Pd5Pt4 (C2/m)

Pd5Pt4 was modelled from Pd5Au4 (C2/m) by replacing Au by Pt.

Structure relaxed by r2SCAN in the program VASP. Relaxed separately: PBEsol (VASP) and the machine-learned potential PET-OMAD-S.

Computing times, on virtual CPUs of a shared Intel Xeon server
Method | k-points | One run
r2SCAN (VASP) | 8×8×4 | not given
r2SCAN (GPAW) | 8×8×4 | 11 min on 8 CPUs
PBEsol (VASP) | 8×8×4 | not given
MS0 (VASP) | 8×8×4 | not given
PET-OMAD-S | n/a | under 1 s on 1 CPU
One run is the wall time to compute the 9-atom cell from scratch, at fixed geometry with those k-points, plus any analysis of its bands, orbitals and charges, which differs between methods.

The density of states is a broadened average over interpolated bands, and can be 20% or more from the value at the Fermi level itself.

The crystal is monoclinic (C2/m). Its primitive cell in extended XYZ format, in Å:
9
Lattice="-1.9599 -4.3621 0.0187 1.9599 -4.3621 0.0187 0 2.5894 7.9327" pbc="T T T"
Pd 0 0 0
Pd 0 -2.613 0.9
Pd 0 -3.522 7.071
Pd 0 -1.764 3.529
Pd 0 -4.371 4.441
Pt 0 -6.992 5.335
Pt 0 0.857 2.635
Pt 0 -0.899 6.178
Pt 0 -5.236 1.792

Method | Formation energy (eV/atom) | Volume per atom (Å³) | Bulk modulus (GPa) | Density of states at E_F (states/eV per atom)
r2SCAN | −0.029 | 15.09 | n/a | 1.81
PBEsol | −0.026 | 14.70 | n/a | 1.89
PET-OMAD-S | −0.035 | 14.69 | 235 | n/a

It has no band gap in r2SCAN, and the states at the Fermi level are mainly Pd d and Pt d.

At 0 K, PET-OMAD-S finds no imaginary vibration in a supercell of 72 atoms.